Relaxed structures: LiPd2Tl

In LiPd2Tl, one Tl atom in 8 was replaced by Cd, In or Pb. All runs used one cell of 32 atoms, in which the atoms and the lattice relaxed.

LiPd2Tl (I4/mmm), relaxed in PBE (VASP):
{"group": "I4/mmm", "cell": {"a": 4.183, "c": 7.603}, "sites": [["Li", "2b", 0, 0, 0.5], ["Pd", "4d", 0, 0.5, 0.25], ["Tl", "2a", 0, 0, 0]]}

Cd substituting for Tl in LiPd2Tl (I4/mmm), 1 in 8, relaxed in PBE (VASP):
{"group": "I4/mmm", "cell": {"a": 8.381, "c": 15.073}, "sites": [["Cd", "2a", 0, 0, 0], ["Li", "4d", 0, 0.5, 0.25], ["Li", "4e", 0, 0, 0.2495], ["Li", "8h", 0.2471, 0.2471, 0], ["Pd", "16n", 0, 0.2485, 0.1248], ["Pd", "16n", 0, 0.2502, 0.3752], ["Tl", "2b", 0, 0, 0.5], ["Tl", "4c", 0, 0.5, 0], ["Tl", "8f", 0.25, 0.25, 0.25]]}

In substituting for Tl in LiPd2Tl (I4/mmm), 1 in 8, relaxed in PBE (VASP):
{"group": "I4/mmm", "cell": {"a": 8.38, "c": 15.078}, "sites": [["In", "2a", 0, 0, 0], ["Li", "4d", 0, 0.5, 0.25], ["Li", "4e", 0, 0, 0.2494], ["Li", "8h", 0.2498, 0.2498, 0.5], ["Pd", "16n", 0, 0.2472, 0.1229], ["Pd", "16n", 0, 0.2504, 0.3749], ["Tl", "2b", 0, 0, 0.5], ["Tl", "4c", 0, 0.5, 0], ["Tl", "8f", 0.25, 0.25, 0.25]]}

Pb substituting for Tl in LiPd2Tl (I4/mmm), 1 in 8, relaxed in PBE (VASP):
{"group": "I4/mmm", "cell": {"a": 8.368, "c": 15.23}, "sites": [["Li", "4d", 0, 0.5, 0.25], ["Li", "4e", 0, 0, 0.2497], ["Li", "8h", 0.2478, 0.2478, 0.5], ["Pb", "2a", 0, 0, 0], ["Pd", "16n", 0, 0.2499, 0.3747], ["Pd", "16n", 0, 0.2506, 0.1245], ["Tl", "2b", 0, 0, 0.5], ["Tl", "4c", 0, 0.5, 0], ["Tl", "8f", 0.25, 0.25, 0.25]]}
